Computed properties of Cs3KAu2AsP (Pm)

This crystal was modelled from Cs3KAu2P2 (Pm) by replacing 50% of the P by As in an ordered pattern.

Structure relaxed by r2SCAN in our DFT code. Relaxed separately: the hybrid HSE06 (VASP) and PBEsol (our DFT code).

Computing times, on virtual CPUs of a shared AMD EPYC server
Method | k-points | One run
r2SCAN (our DFT code) | 4×4×5 | 1.9 min on 1 CPU
PBEsol (our DFT code) | 4×4×5 | 74 s on 1 CPU
MS1 (VASP) | 4×4×5 | not given
r2SCAN+D4 (our DFT code) | 4×4×5 | 67 s on 1 CPU
PBE0 (VASP) | 3×3×3 | not given
HSE06 (VASP) | 3×3×3 | not given
One run is the wall time to compute the 8-atom cell from scratch, at fixed geometry with those k-points, plus any analysis of its bands, orbitals and charges, which differs between methods. Semilocal runs correct the energies, forces and stresses of PBE0 (VASP) and HSE06 (VASP) for a coarse k-mesh, and a single run's time leaves them out.

The formation energy's elemental references include orthorhombic P. The HSE06 k-mesh is coarse, which can put its gap about 0.05 eV off.

data_Cs3KAu2AsP
_symmetry_space_group_name_H-M 'Pm'
_symmetry_Int_Tables_number 6
_cell_length_a 6.472
_cell_length_b 6.631
_cell_length_c 6.846
_cell_angle_alpha 90
_cell_angle_beta 109.41
_cell_angle_gamma 90
loop_
_atom_site_label
_atom_site_fract_x
_atom_site_fract_y
_atom_site_fract_z
As1 0.2478 0 0.5657
P1 0.6698 0.5 0.0662
K1 0.2822 0.5 0.3299
Cs1 0.0092 0 0.9841
Cs2 0.6569 0 0.3154
Cs3 0.9296 0.5 0.6481
Au1 0.4749 0.2551 0.8171

Property | r2SCAN | HSE06 | PBEsol
Band gap (eV) | 1.03 | 1.45 | 0.73
Formation energy (eV/atom) | −0.592 | −0.499 | −0.466
Volume per atom (Å³) | 34.64 | 35.17 | 32.93
Bulk modulus (GPa) | n/a | n/a | 19
Harmonic-mean electron mass (m_e) | 0.430 | n/a | 0.386
Harmonic-mean hole mass (m_e) | 1.34 | 1.26 | 1.39

In r2SCAN the gap is indirect; the valence edge is mainly As p and P p. PBE0 typically makes a semiconductor's gap 0.5 eV too wide. The hybrid PBE0 in the program VASP disagrees on the band gap, giving 2.09 eV.

At 0 K, r2SCAN finds no imaginary vibration at the zone centre.